Relaxed structures: TiSi

Shear strain was applied to TiSi between [010] and [001]. The strain is the decrease of the right angle between them, in hundredths of a radian. Only the atoms relaxed in the strained cells.

TiSi (Cmmm), relaxed in PW91 (Quantum ESPRESSO):
{"group": "Cmmm", "cell": {"a": 3.639, "b": 4.241, "c": 3.804}, "sites": [["Si", "2d", 0, 0, 0.5], ["Ti", "2b", 0, 0.5, 0]]}

TiSi (Cmmm), +1.12% shear strain between [010] and [001], relaxed in PBEsol (our DFT code):
{"group": "C2/m", "cell": {"a": 4.132, "b": 3.614, "c": 3.784, "beta": 90.64}, "sites": [["Si", "2d", 0, 0.5, 0.5], ["Ti", "2a", 0, 0, 0]]}

TiSi (Cmmm), +1.12% shear strain between [010] and [001], relaxed in PW91 (Quantum ESPRESSO):
{"group": "C2/m", "cell": {"a": 4.241, "b": 3.639, "c": 3.804, "beta": 90.64}, "sites": [["Si", "2d", 0, 0.5, 0.5], ["Ti", "2a", 0, 0, 0]]}

TiSi (Cmmm), +1.12% shear strain between [010] and [001], relaxed in LDA (CP2K):
{"group": "C2/m", "cell": {"a": 4.111, "b": 3.566, "c": 3.765, "beta": 90.64}, "sites": [["Si", "2d", 0, 0.5, 0.5], ["Ti", "2a", 0, 0, 0]]}

TiSi (Cmmm), +2.25% shear strain between [010] and [001], relaxed in PBEsol (our DFT code):
{"group": "C2/m", "cell": {"a": 4.132, "b": 3.614, "c": 3.784, "beta": 91.29}, "sites": [["Si", "2d", 0, 0.5, 0.5], ["Ti", "2a", 0, 0, 0]]}

TiSi (Cmmm), +2.25% shear strain between [010] and [001], relaxed in PW91 (Quantum ESPRESSO):
{"group": "C2/m", "cell": {"a": 4.241, "b": 3.639, "c": 3.804, "beta": 91.29}, "sites": [["Si", "2d", 0, 0.5, 0.5], ["Ti", "2a", 0, 0, 0]]}

TiSi (Cmmm), +2.25% shear strain between [010] and [001], relaxed in LDA (CP2K):
{"group": "C2/m", "cell": {"a": 4.111, "b": 3.566, "c": 3.765, "beta": 91.29}, "sites": [["Si", "2d", 0, 0.5, 0.5], ["Ti", "2a", 0, 0, 0]]}

TiSi (Cmmm), +3.38% shear strain between [010] and [001], relaxed in PBEsol (our DFT code):
{"group": "C2/m", "cell": {"a": 4.132, "b": 3.614, "c": 3.784, "beta": 91.94}, "sites": [["Si", "2d", 0, 0.5, 0.5], ["Ti", "2a", 0, 0, 0]]}

TiSi (Cmmm), +3.38% shear strain between [010] and [001], relaxed in PW91 (Quantum ESPRESSO):
{"group": "C2/m", "cell": {"a": 4.241, "b": 3.639, "c": 3.805, "beta": 91.94}, "sites": [["Si", "2d", 0, 0.5, 0.5], ["Ti", "2a", 0, 0, 0]]}

TiSi (Cmmm), +3.38% shear strain between [010] and [001], relaxed in r2SCAN (VASP):
{"group": "C2/m", "cell": {"a": 4.175, "b": 3.637, "c": 3.8, "beta": 91.94}, "sites": [["Si", "2d", 0, 0.5, 0.5], ["Ti", "2a", 0, 0, 0]]}

TiSi (Cmmm), +3.38% shear strain between [010] and [001], relaxed in LDA (CP2K):
{"group": "C2/m", "cell": {"a": 4.111, "b": 3.566, "c": 3.765, "beta": 91.94}, "sites": [["Si", "2d", 0, 0.5, 0.5], ["Ti", "2a", 0, 0, 0]]}
